Relaxed structures: WMo2N3

Shear strain was applied to WMo2N3 between [001] and [010]. The strain is the decrease of the right angle between them, in hundredths of a radian. Indices refer to the conventional cell of the ordered crystal (C2/m). On the hexagonal axes of the simpler crystal in which Mo and W aren't told apart, [001] is of the type <10-11> and [010] is of the type <11-20>. Only the atoms relaxed in the strained cells.

WMo2N3 (C2/m), unstable to distortion according to a learned potential, relaxed in PBE (VASP):
{"group": "C2/m", "cell": {"a": 12.475, "b": 2.858, "c": 7.574, "beta": 115.76}, "sites": [["Mo", "4i", 0.1676, 0, 0.834], ["Mo", "4i", 0.1679, 0.5, 0.3342], ["N", "4i", 0.0274, 0.5, 0.8056], ["N", "4i", 0.1374, 0, 0.5273], ["N", "4i", 0.193, 0, 0.1379], ["W", "2a", 0, 0, 0], ["W", "2d", 0, 0.5, 0.5]]}

WMo2N3 (C2/m), unstable to distortion according to a learned potential, relaxed in LAK (VASP):
{"group": "C2/m", "cell": {"a": 12.563, "b": 2.871, "c": 7.627, "beta": 115.87}, "sites": [["Mo", "4i", 0.1676, 0, 0.8339], ["Mo", "4i", 0.168, 0.5, 0.3346], ["N", "4i", 0.0271, 0.5, 0.8055], ["N", "4i", 0.1364, 0, 0.5274], ["N", "4i", 0.1921, 0, 0.1377], ["W", "2a", 0, 0, 0], ["W", "2d", 0, 0.5, 0.5]]}

WMo2N3 (C2/m), +2.25% shear strain between [001] and [010], relaxed in PBE (VASP):
{"group": "P-1", "cell": {"a": 2.858, "b": 6.386, "c": 7.546, "alpha": 110.12, "beta": 100.07, "gamma": 102.37}, "sites": [["Mo", "2i", 0.3308, 0.501, 0.1658], ["Mo", "2i", 0.3343, 0.0015, 0.6658], ["N", "2i", 0.0533, 0.2482, 0.8622], ["N", "2i", 0.2824, 0.7507, 0.8055], ["N", "2i", 0.3863, 0.2526, 0.5274], ["W", "1a", 0, 0, 0], ["W", "1g", 0, 0.5, 0.5]]}

WMo2N3 (C2/m), +4.5% shear strain between [001] and [010], relaxed in PBE (VASP):
{"group": "P-1", "cell": {"a": 2.859, "b": 6.372, "c": 7.526, "alpha": 110.52, "beta": 99.26, "gamma": 101.84}, "sites": [["Mo", "2i", 0.327, 0.5009, 0.1653], ["Mo", "2i", 0.3343, 0.0014, 0.6656], ["N", "2i", 0.0514, 0.248, 0.8623], ["N", "2i", 0.2869, 0.7505, 0.8053], ["N", "2i", 0.383, 0.2531, 0.5279], ["W", "1a", 0, 0, 0], ["W", "1g", 0, 0.5, 0.5]]}

WMo2N3 (C2/m), +6.75% shear strain between [001] and [010], relaxed in PBE (VASP):
{"group": "P-1", "cell": {"a": 2.86, "b": 6.359, "c": 7.506, "alpha": 110.92, "beta": 98.44, "gamma": 101.31}, "sites": [["Mo", "2i", 0.323, 0.5006, 0.1646], ["Mo", "2i", 0.3342, 0.0013, 0.6653], ["N", "2i", 0.0495, 0.2479, 0.8626], ["N", "2i", 0.291, 0.7501, 0.8048], ["N", "2i", 0.3803, 0.2538, 0.5286], ["W", "1a", 0, 0, 0], ["W", "1g", 0, 0.5, 0.5]]}

WMo2N3 (C2/m), +6.75% shear strain between [001] and [010], relaxed in LAK (VASP):
{"group": "P-1", "cell": {"a": 2.873, "b": 6.403, "c": 7.547, "alpha": 110.87, "beta": 98.43, "gamma": 101.27}, "sites": [["Mo", "2i", 0.3143, 0.4998, 0.1627], ["Mo", "2i", 0.3315, 0.0006, 0.6631], ["N", "2i", 0.0488, 0.2446, 0.8619], ["N", "2i", 0.2932, 0.7507, 0.8045], ["N", "2i", 0.3809, 0.2576, 0.5296], ["W", "1a", 0, 0, 0], ["W", "1g", 0, 0.5, 0.5]]}
